Relaxed structures: Pd2AuAg2In2

Films of Pd2AuAg2In2 with (100) faces were cut to different thicknesses. Each has the bulk's composition, and bare surfaces. Indices refer to the conventional cell of the ordered crystal (C2/m). The in-plane lattice was held at the bulk's, and all atoms relaxed.

The (100) surface of Pd2AuAg2In2 (C2/m), 4.6 Å film, relaxed in r2SCAN:
7
Lattice="4.1538 0 0 0 6.4893 0 0 0 16.9197" pbc="T T F"
In 0 4.981 6.655
Pd 2.077 3.448 7.367
Ag 0 1.515 7.567
Au 2.077 5.943 8.46
Ag 0 3.882 9.352
Pd 2.077 1.949 9.552
In 0 0.416 10.265

The (100) surface of Pd2AuAg2In2 (C2/m), 4.6 Å film, relaxed in PBEsol:
7
Lattice="4.1191 0 0 0 6.4344 0 0 0 16.9197" pbc="T T F"
In 0 4.955 6.67
Pd 2.06 3.408 7.371
Ag 0 1.49 7.593
Au 2.06 5.893 8.46
Ag 0 3.862 9.327
Pd 2.06 1.944 9.549
In 0 0.396 10.249

The (100) surface of Pd2AuAg2In2 (C2/m), 13.7 Å film, relaxed in r2SCAN:
21
Lattice="4.1538 0 0 0 6.4893 0 0 0 26.0378" pbc="T T F"
In 0 5.299 6.505
Pd 2.077 3.714 7.259
Ag 0 1.784 7.541
Au 2.077 6.321 8.194
Ag 0 4.187 9.19
Pd 2.077 2.229 9.584
In 0 0.546 10.221
In 2.077 4.481 11.162
Pd 0 2.815 11.769
Ag 2.077 0.911 12.221
Au 0 5.397 13.019
Ag 2.077 3.393 13.816
Pd 0 1.489 14.269
In 2.077 6.313 14.876
In 0 3.758 15.817
Pd 2.077 2.075 16.454
Ag 0 0.117 16.847
Au 2.077 4.473 17.843
Ag 0 2.52 18.496
Pd 2.077 0.591 18.779
In 0 5.495 19.533

The (100) surface of Pd2AuAg2In2 (C2/m), 13.7 Å film, relaxed in PBEsol:
21
Lattice="4.1191 0 0 0 6.4344 0 0 0 26.0378" pbc="T T F"
In 0 5.238 6.585
Pd 2.06 3.636 7.33
Ag 0 1.72 7.636
Au 2.06 6.221 8.29
Ag 0 4.13 9.228
Pd 2.06 2.191 9.641
In 0 0.509 10.286
In 2.06 4.461 11.158
Pd 0 2.787 11.784
Ag 2.06 0.893 12.255
Au 0 5.351 13.019
Ag 2.06 3.375 13.782
Pd 0 1.481 14.254
In 2.06 6.242 14.879
In 0 3.759 15.752
Pd 2.06 2.077 16.396
Ag 0 0.138 16.81
Au 2.06 4.481 17.748
Ag 0 2.548 18.402
Pd 2.06 0.632 18.707
In 0 5.464 19.452
